Computed properties of Zn2C2O3S3 (C2)

The starting structure is that of CdCO3 (R-3c), with Cd replaced by Zn and half of the O replaced by S in one ordered arrangement.

Method
PBE: plane-wave DFT (VASP), gave the structure
HSE06@PBE: hybrid DFT (GPAW), at the PBE geometry

Computing times, on virtual CPUs of a shared server
Method | k-points | One run
PBE (VASP) | 5×5×4 | not given
HSE06@PBE (GPAW) | 3×3×2 | 2.9 min on 2 CPUs
One run is the wall time to compute the 10-atom cell from scratch, at fixed geometry with those k-points, plus any analysis of its bands, orbitals and charges, which differs between methods.

A machine-learned potential finds that this structure, once disturbed, distorts and gains at least 51 meV per atom. The HSE06@PBE k-mesh misses a band edge, which was reached by a step of 0.08 eV along the PBE bands. The formation energy's elemental references include diamond-cubic C and the S8 molecule.

Structure
The crystal is monoclinic (C2). Its primitive cell in JSON:
{"lattice_angstrom": [[4.3019, -3.3324, 0.5342], [4.3019, 3.3324, 0.5342], [-2.195, 0.0, 5.7111]], "species": ["C", "C", "O", "O", "O", "S", "S", "S", "Zn", "Zn"], "fractional": [[0.7734, 0.2266, 0.5], [0.2401, 0.7599, 0.0], [0.0344, 0.738, 0.0531], [0.262, 0.9656, 0.9469], [0.5892, 0.4108, 0.5], [0.0689, 0.2409, 0.4301], [0.7591, 0.9311, 0.5699], [0.5113, 0.4887, 0.0], [0.868, 0.6064, 0.2527], [0.3936, 0.132, 0.7473]]}

Properties
Band gap (eV): PBE gives 2.43, HSE06@PBE gives 3.71
Formation energy (eV/atom): PBE gives −0.673
Volume per atom (Å³): PBE gives 17.16
Harmonic-mean electron mass (m_e): PBE gives 0.790

In PBE the gap is nearly direct; the valence edge is mainly S p and O p; the conduction edge is mainly Zn s and S s. The machine-learned potential MACE-MPA-0+D3(BJ) has no result, as it relaxes the parent to another structure.